Relaxed structures: SnGe

In SnGe, one Sn atom in 16 was replaced by Al or Ga. All runs used one cell of 32 atoms, in which the atoms and the lattice relaxed.

Al substituting for Sn in SnGe (F-43m), 1 in 16, relaxed in PBE (GPAW):
{"group": "I-43m", "cell": {"a": 12.354}, "sites": [["Al", "2a", 0, 0, 0], ["Ge", "8c", 0.1184, 0.1184, 0.1184], ["Ge", "24g", 0.1254, 0.1254, 0.6257], ["Sn", "6b", 0, 0, 0.5], ["Sn", "24g", 0.0021, 0.2481, 0.2481]]}
